Relaxed structures: La4MgIn3

In La4MgIn3, a fraction x of the La atoms was replaced by Sr. Every composition used one cell of 8 atoms with 4 of these sites, and the atoms and the lattice relaxed.

La4MgIn3 (R-3m), relaxed in r2SCAN:
{"group": "R-3m", "cell": {"a": 5.607, "c": 27.516}, "sites": [["In", "3b", 0, 0, 0.5], ["In", "6c", 0, 0, 0.2558], ["La", "6c", 0, 0, 0.1275], ["La", "6c", 0, 0, 0.3781], ["Mg", "3a", 0, 0, 0]]}

SrLa3MgIn3 (R3m), relaxed in PBEsol:
{"group": "R3m", "cell": {"a": 5.553, "c": 27.26}, "sites": [["In", "3a", 0, 0, 0.2568], ["In", "3a", 0, 0, 0.5027], ["In", "3a", 0, 0, 0.7428], ["La", "3a", 0, 0, 0.3802], ["La", "3a", 0, 0, 0.6225], ["La", "3a", 0, 0, 0.8705], ["Mg", "3a", 0, 0, 0.998], ["Sr", "3a", 0, 0, 0.1265]]}

Sr2La2MgIn3 (R3m), relaxed in PBEsol:
{"group": "R3m", "cell": {"a": 5.591, "c": 27.418}, "sites": [["In", "3a", 0, 0, 0.2551], ["In", "3a", 0, 0, 0.4989], ["In", "3a", 0, 0, 0.7448], ["La", "3a", 0, 0, 0.1284], ["La", "3a", 0, 0, 0.6213], ["Mg", "3a", 0, 0, 0.001], ["Sr", "3a", 0, 0, 0.3769], ["Sr", "3a", 0, 0, 0.8735]]}

Sr3LaMgIn3 (R3m), relaxed in PBEsol:
{"group": "R3m", "cell": {"a": 5.633, "c": 27.705}, "sites": [["In", "3a", 0, 0, 0.2517], ["In", "3a", 0, 0, 0.5017], ["In", "3a", 0, 0, 0.7498], ["La", "3a", 0, 0, 0.8726], ["Mg", "3a", 0, 0, 0.9973], ["Sr", "3a", 0, 0, 0.1256], ["Sr", "3a", 0, 0, 0.3773], ["Sr", "3a", 0, 0, 0.6241]]}
